Crystal record: MnNi2Co (P3m1)

This crystal was derived from MnFe2Co (P3m1; itself made from MnFe3 by substitution) by replacing Fe by Ni.

Method
The geometry is from PBEsol (VASP, 500 eV cutoff) under symmetry constraints. Single-point runs followed with r2SCAN (GPAW). Values from the machine-learned potential PET-OMat-S follow a separate relaxation.

Computing times, on virtual CPUs of a shared server
Method | k-points | One run
PBEsol (VASP) | 17×17×5 | not given
r2SCAN (GPAW) | 17×17×5 | 6.2 min on 8 CPUs
PET-OMat-S | n/a | 2.4 s on 1 CPU
One run is the wall time to compute the 4-atom cell from scratch, at fixed geometry with those k-points, plus any analysis of its bands, orbitals and charges, which differs between methods.

The formation energy's elemental references include antiferromagnetic fcc Mn. The Fermi velocity is from interpolated bands, which at times puts it 10 to 20% too low. The density of states is a broadened average over interpolated bands, and can be 20% or more from the value at the Fermi level itself. Bulk MnNi2Co was computed with parallel spins. At its relaxed geometry under PBEsol, the lower of two antiparallel starts ends within 15 meV per magnetic atom, so the true order is left open.

Properties
Property | PBEsol | PET-OMat-S | r2SCAN
Formation energy (eV/atom) | 0.012 | 0.029 | n/a
Spin moment per atom (μB) | 0.45 | n/a | 1.54
Volume per atom (Å³) | 10.26 | 10.78 | n/a
Bulk modulus (GPa) | n/a | 146 | n/a
Density of states at E_F (states/eV per atom) | 1.45 | n/a | 0.82
Mean Fermi velocity (10⁵ m/s) | 2.4 | n/a | 3.0

It has no band gap in PBEsol, and the states at the Fermi level are mainly Ni d and Mn d.

Stability
At 0 K, PET-OMat-S finds no imaginary vibration in a supercell of 64 atoms.

Structure
{"space_group": "P3m1 (No. 156)", "abc_angstrom": [2.449, 2.449, 7.907], "angles": [90, 90, 120], "sites": [["Mn", "1b", 0.3333, 0.6667, 0.0043], ["Ni", "1b", 0.3333, 0.6667, 0.4969], ["Ni", "1a", 0, 0, 0.7549], ["Co", "1a", 0, 0, 0.2438]]}